Computed properties of Cd2Pb2ZnSe5 (R3m)

This crystal was modelled from Cd2Hg2ZnTe5 (R3m; itself made from CdTe by substitution) by replacing Te by Se, then replacing Hg by Pb.

Method
The geometry is from r2SCAN (our DFT code, 500 eV cutoff) under symmetry constraints. Single-point runs followed with the hybrid HSE06 (VASP). Values from PBEsol (our DFT code) follow a separate relaxation.

Computing times, on virtual CPUs of a shared AMD EPYC server
Method | k-points | One run
r2SCAN (our DFT code) | 7×7×7 | 2.8 min on 1 CPU
PBEsol (our DFT code) | 7×7×7 | 1.7 min on 1 CPU
revTPSS (VASP) | 7×7×7 | not given
mBEEF (VASP) | 7×7×7 | not given
Hartree-Fock (our DFT code) | 4×4×4 | 3.3 min on 4 CPUs
HSE06 (VASP) | 4×4×4 | not given
One run is the wall time to compute the 10-atom cell from scratch, at fixed geometry with those k-points, plus any analysis of its bands, orbitals and charges, which differs between methods. Semilocal runs correct the energies, forces and stresses of Hartree-Fock (our DFT code) for a coarse k-mesh, and a single run's time leaves them out.

A machine-learned potential finds that this structure, once disturbed, distorts and gains at least 65 meV per atom. Spin-orbit coupling is left out of the properties listed below, though the crystal holds Pb.

Structure
The crystal is trigonal (R3m). Its primitive cell in extended XYZ format, in Å:
10
Lattice="0 2.1294 -3.6882 0 -4.2587 0 -19.7031 0 2.4588" pbc="T T T"
Zn -16.197 -2.129 1.229
Cd -19.524 -2.129 -1.229
Cd -3.415 0 -2.459
Se -16.803 -2.129 -1.229
Se -13.679 -2.129 1.229
Se -9.041 0 0
Se -4.349 -2.129 -1.229
Se -0.71 0 -2.459
Pb -12.193 0 0
Pb -7.529 -2.129 -1.229

Properties
Method | Band gap (eV) | Formation energy (eV/atom) | Volume per atom (Å³) | Harmonic-mean electron mass (m_e)
r2SCAN | 0.86 | −0.622 | 30.95 | 0.607
HSE06 | 1.20 | n/a | n/a | n/a
PBEsol | 0.60 | −0.445 | 30.11 | 0.520

In r2SCAN the gap is indirect; the valence edge is mainly Se p. Hartree-Fock typically makes a semiconductor's gap 5.9 eV too wide. Hartree-Fock in our DFT code disagrees on the band gap, giving 5.82 eV.

Stability
At 0 K, r2SCAN finds a vibration that is very soft or unstable.